Relaxed structures: ZrO2

In ZrO2, one Zr atom in 16 was replaced by Pd or Ba. All runs used one cell of 48 atoms, in which the atoms and the lattice relaxed.

ZrO2 (P42/nmc), relaxed in PBE0:
{"group": "P4_2/nmc", "origin": 2, "cell": {"a": 3.589, "c": 5.2}, "sites": [["O", "4d", 0.25, 0.25, 0.4483], ["Zr", "2a", 0.25, 0.75, 0.25]]}

Pd substituting for Zr in ZrO2 (P42/nmc), 1 in 16, relaxed in HSE06:
{"group": "Fmm2", "cell": {"a": 14.163, "b": 14.577, "c": 10.463}, "sites": [["O", "8c", 0, 0.1208, 0.0924], ["O", "8c", 0, 0.123, 0.3434], ["O", "8c", 0, 0.132, 0.8367], ["O", "8c", 0, 0.1538, 0.586], ["O", "8d", 0.1053, 0, 0.6605], ["O", "8d", 0.1122, 0, 0.907], ["O", "8d", 0.1233, 0, 0.4038], ["O", "8d", 0.1295, 0, 0.1539], ["O", "16e", 0.1294, 0.2484, 0.4055], ["O", "16e", 0.1309, 0.2354, 0.1557], ["O", "16e", 0.2417, 0.1157, 0.5999], ["O", "16e", 0.2442, 0.1219, 0.8509], ["Pd", "4a", 0, 0, 0.7902], ["Zr", "4a", 0, 0, 0.2437], ["Zr", "8b", 0.25, 0.25, 0.2625], ["Zr", "8c", 0, 0.247, 0.2428], ["Zr", "8d", 0.2401, 0, 0.7452], ["Zr", "16e", 0.1206, 0.1227, 0.4962], ["Zr", "16e", 0.1296, 0.1275, 0.0041]]}

Pd substituting for Zr in ZrO2 (P42/nmc), 1 in 16, relaxed in PBEsol:
{"group": "Fmm2", "cell": {"a": 14.159, "b": 14.563, "c": 10.377}, "sites": [["O", "8c", 0, 0.1204, 0.3466], ["O", "8c", 0, 0.1215, 0.0949], ["O", "8c", 0, 0.1321, 0.84], ["O", "8c", 0, 0.1517, 0.5899], ["O", "8d", 0.107, 0, 0.6579], ["O", "8d", 0.1134, 0, 0.9055], ["O", "8d", 0.129, 0, 0.1514], ["O", "8d", 0.1294, 0, 0.4019], ["O", "16e", 0.1263, 0.2473, 0.4022], ["O", "16e", 0.1302, 0.2377, 0.1521], ["O", "16e", 0.2432, 0.1172, 0.6026], ["O", "16e", 0.2434, 0.1236, 0.8524], ["Pd", "4a", 0, 0, 0.7882], ["Zr", "4a", 0, 0, 0.2422], ["Zr", "8b", 0.25, 0.25, 0.2594], ["Zr", "8c", 0, 0.2458, 0.2448], ["Zr", "8d", 0.2423, 0, 0.7478], ["Zr", "16e", 0.121, 0.1225, 0.4985], ["Zr", "16e", 0.1289, 0.1285, 0.0025]]}

Pd substituting for Zr in ZrO2 (P42/nmc), 1 in 16, relaxed in r2SCAN:
{"group": "Fmm2", "cell": {"a": 14.219, "b": 14.624, "c": 10.487}, "sites": [["O", "8c", 0, 0.1212, 0.0927], ["O", "8c", 0, 0.1221, 0.3441], ["O", "8c", 0, 0.1324, 0.8384], ["O", "8c", 0, 0.1525, 0.5876], ["O", "8d", 0.1064, 0, 0.6595], ["O", "8d", 0.113, 0, 0.9071], ["O", "8d", 0.1258, 0, 0.4036], ["O", "8d", 0.1292, 0, 0.1538], ["O", "16e", 0.1284, 0.2478, 0.405], ["O", "16e", 0.1305, 0.2365, 0.1549], ["O", "16e", 0.2425, 0.1165, 0.6], ["O", "16e", 0.2437, 0.1225, 0.8504], ["Pd", "4a", 0, 0, 0.7893], ["Zr", "4a", 0, 0, 0.2434], ["Zr", "8b", 0.25, 0.25, 0.2609], ["Zr", "8c", 0, 0.2465, 0.2436], ["Zr", "8d", 0.2413, 0, 0.7464], ["Zr", "16e", 0.1208, 0.1226, 0.4974], ["Zr", "16e", 0.1291, 0.128, 0.0032]]}

Pd substituting for Zr in ZrO2 (P42/nmc), 1 in 16, relaxed in PBE0:
{"group": "Fmm2", "cell": {"a": 14.165, "b": 14.579, "c": 10.461}, "sites": [["O", "8c", 0, 0.1208, 0.0924], ["O", "8c", 0, 0.123, 0.3435], ["O", "8c", 0, 0.1319, 0.8366], ["O", "8c", 0, 0.1537, 0.5861], ["O", "8d", 0.1053, 0, 0.6606], ["O", "8d", 0.1121, 0, 0.907], ["O", "8d", 0.1234, 0, 0.4038], ["O", "8d", 0.1295, 0, 0.1538], ["O", "16e", 0.1293, 0.2484, 0.4054], ["O", "16e", 0.1309, 0.2355, 0.1555], ["O", "16e", 0.2418, 0.1157, 0.6], ["O", "16e", 0.2442, 0.1219, 0.851], ["Pd", "4a", 0, 0, 0.7901], ["Zr", "4a", 0, 0, 0.2437], ["Zr", "8b", 0.25, 0.25, 0.2624], ["Zr", "8c", 0, 0.247, 0.2429], ["Zr", "8d", 0.2402, 0, 0.7454], ["Zr", "16e", 0.1206, 0.1227, 0.4962], ["Zr", "16e", 0.1296, 0.1275, 0.0041]]}

Ba substituting for Zr in ZrO2 (P42/nmc), 1 in 16, relaxed in HSE06:
48
Lattice="0.0475 -7.3651 5.2889 7.3983 -0.0905 5.2301 0.0277 7.2041 5.0694" pbc="T T T"
O 1.635 2.735 3.567
O 0.091 5.256 3.754
O 0.108 -2.002 4.071
O 2.103 -0.086 4.128
Zr 2.092 -1.835 5.243
Zr 5.608 -1.572 5.241
Zr 1.748 5.398 5.237
Zr 2.019 1.67 5.259
O 0.08 1.157 5.791
O 0.125 -5.284 6.12
O 3.757 2.253 6.119
O 1.638 3.56 6.412
O 2.043 -3.64 6.504
O 3.961 -2.073 6.473
O 7.142 -1.989 6.495
O 0.259 -1.795 6.484
O 5.16 0.123 6.535
O 1.924 6.913 6.508
O 2.137 -0.068 6.682
O 5.727 3.722 6.799
Zr 0.316 -3.607 7.633
Zr 3.586 7.079 7.596
Zr 3.769 3.567 7.688
Zr 3.737 -3.976 7.849
Zr 0.188 -0.063 7.777
Zr 7.354 -3.553 7.913
Zr 3.664 -0.418 7.999
Ba 7.309 0.171 8.011
O 0.406 1.883 8.481
O 3.653 1.612 8.714
O 3.108 -2.288 8.891
O 4.006 5.481 8.884
O 4.053 -5.756 8.958
O 6.361 2.583 9.067
O 2.168 3.689 9.052
O 1.824 -0.12 9.276
O 5.498 -3.653 9.402
O 5.278 3.454 9.41
O 6.193 -7.256 9.539
O 5.188 -0.421 9.486
Zr 1.951 1.85 10.055
Zr 5.585 -5.519 10.491
Zr 5.463 1.452 10.611
Zr 5.792 -2.032 10.674
O 3.775 -2.143 11.54
O 3.574 1.52 11.458
O 5.667 2.93 12.037
O 5.589 -0.243 12.059

Ba substituting for Zr in ZrO2 (P42/nmc), 1 in 16, relaxed in PBEsol:
48
Lattice="0.0508 -7.3539 5.275 7.385 -0.0876 5.2249 0.0336 7.1959 5.0599" pbc="T T T"
O 1.632 2.721 3.548
O 0.087 5.259 3.751
O 0.097 -1.978 4.066
O 2.09 -0.092 4.098
Zr 2.124 -1.829 5.235
Zr 5.607 -1.565 5.231
Zr 2.036 1.665 5.243
Zr 1.736 5.395 5.234
O 0.087 1.148 5.779
O 0.131 -5.282 6.121
O 3.767 2.248 6.114
O 1.654 3.543 6.407
O 2.058 -3.645 6.474
O 3.957 -2.066 6.474
O 7.142 -1.98 6.496
O 0.284 -1.791 6.467
O 5.161 0.131 6.525
O 1.906 6.942 6.47
O 2.15 -0.056 6.653
O 5.717 3.727 6.792
Zr 0.329 -3.597 7.61
Zr 3.572 7.07 7.571
Zr 0.196 -0.063 7.747
Zr 3.749 3.566 7.671
Zr 3.74 -3.98 7.841
Zr 7.347 -3.54 7.918
Zr 3.663 -0.43 7.99
Ba 7.289 0.181 8.007
O 0.394 1.877 8.481
O 3.663 1.617 8.706
O 3.096 -2.296 8.875
O 3.993 5.467 8.884
O 4.044 -5.758 8.953
O 2.135 3.687 9.021
O 6.376 2.594 9.061
O 1.835 -0.123 9.242
O 5.48 -3.639 9.379
O 5.265 3.469 9.39
O 6.183 -7.242 9.512
O 5.176 -0.418 9.468
Zr 1.956 1.845 10.04
Zr 5.596 -5.504 10.468
Zr 5.457 1.456 10.584
Zr 5.799 -2.019 10.662
O 3.576 1.512 11.449
O 3.759 -2.125 11.518
O 5.589 -0.249 12.04
O 5.671 2.932 12.013

Ba substituting for Zr in ZrO2 (P42/nmc), 1 in 16, relaxed in r2SCAN:
48
Lattice="0.0467 -7.3881 5.3067 7.4216 -0.089 5.2487 0.0262 7.2308 5.0923" pbc="T T T"
O 1.632 2.731 3.58
O 0.085 5.275 3.769
O 0.108 -2.003 4.086
O 2.112 -0.088 4.146
Zr 2.105 -1.843 5.262
Zr 5.627 -1.577 5.257
Zr 2.025 1.676 5.282
Zr 1.752 5.421 5.267
O 0.077 1.156 5.811
O 0.123 -5.301 6.138
O 3.771 2.275 6.134
O 1.643 3.572 6.444
O 2.05 -3.653 6.529
O 3.977 -2.085 6.495
O 7.165 -1.988 6.52
O 0.267 -1.795 6.506
O 1.923 6.951 6.536
O 5.168 0.135 6.557
O 2.146 -0.056 6.711
O 5.745 3.741 6.833
Zr 3.596 7.106 7.627
Zr 0.317 -3.612 7.665
Zr 3.775 3.578 7.717
Zr 0.184 -0.061 7.804
Zr 3.751 -3.99 7.877
Zr 7.379 -3.56 7.944
Zr 3.675 -0.422 8.031
Ba 7.327 0.183 8.046
O 0.4 1.891 8.513
O 3.668 1.619 8.74
O 3.106 -2.302 8.92
O 4.02 5.501 8.916
O 4.071 -5.777 8.986
O 6.393 2.597 9.11
O 2.168 3.703 9.089
O 1.827 -0.119 9.318
O 5.508 -3.656 9.436
O 5.199 -0.422 9.524
O 5.281 3.478 9.451
O 6.217 -7.276 9.571
Zr 1.952 1.856 10.101
Zr 5.604 -5.534 10.524
Zr 5.476 1.462 10.648
Zr 5.812 -2.034 10.716
O 3.582 1.527 11.5
O 3.78 -2.142 11.576
O 5.605 -0.243 12.11
O 5.687 2.943 12.084

Ba substituting for Zr in ZrO2 (P42/nmc), 1 in 16, relaxed in PBE0:
48
Lattice="0.0473 -7.3664 5.29 7.4002 -0.09 5.2315 0.0274 7.2064 5.0719" pbc="T T T"
O 1.636 2.732 3.566
O 0.091 5.257 3.755
O 0.108 -2.002 4.073
O 2.103 -0.086 4.129
Zr 2.092 -1.835 5.244
Zr 5.609 -1.573 5.243
Zr 1.747 5.402 5.241
Zr 2.019 1.671 5.261
O 0.079 1.156 5.793
O 0.124 -5.284 6.121
O 3.757 2.256 6.121
O 1.637 3.562 6.414
O 2.044 -3.64 6.506
O 3.963 -2.074 6.476
O 7.143 -1.987 6.497
O 0.259 -1.795 6.486
O 5.16 0.127 6.536
O 1.924 6.918 6.509
O 2.138 -0.067 6.684
O 5.727 3.723 6.803
Zr 0.315 -3.608 7.636
Zr 3.588 7.081 7.599
Zr 3.769 3.568 7.692
Zr 0.188 -0.063 7.779
Zr 3.737 -3.976 7.853
Zr 7.356 -3.553 7.915
Zr 3.665 -0.416 8.001
Ba 7.311 0.173 8.015
O 0.404 1.884 8.484
O 3.657 1.614 8.717
O 3.109 -2.288 8.894
O 4.006 5.483 8.888
O 4.057 -5.758 8.961
O 6.366 2.584 9.072
O 2.167 3.69 9.055
O 1.823 -0.118 9.277
O 5.498 -3.652 9.406
O 5.28 3.456 9.413
O 6.195 -7.258 9.542
O 5.188 -0.421 9.489
Zr 1.95 1.85 10.06
Zr 5.586 -5.52 10.493
Zr 5.464 1.454 10.614
Zr 5.793 -2.031 10.678
O 3.775 -2.142 11.543
O 3.573 1.52 11.462
O 5.668 2.932 12.042
O 5.591 -0.242 12.063
